Relaxed structures: In2PSb

In In2PSb at 2 GPa, every In atom was replaced by Al or Ga. Each began in the structure of In2PSb, and the atoms and the lattice relaxed at 2 GPa within its symmetry.

Ga2PSb (R3m), at 2 GPa, relaxed in PBEsol (VASP):
{"group": "R3m", "cell": {"a": 4.041, "c": 19.919}, "sites": [["Ga", "3a", 0, 0, 0.0074], ["Ga", "3a", 0, 0, 0.4918], ["P", "3a", 0, 0, 0.3748], ["Sb", "3a", 0, 0, 0.876]]}
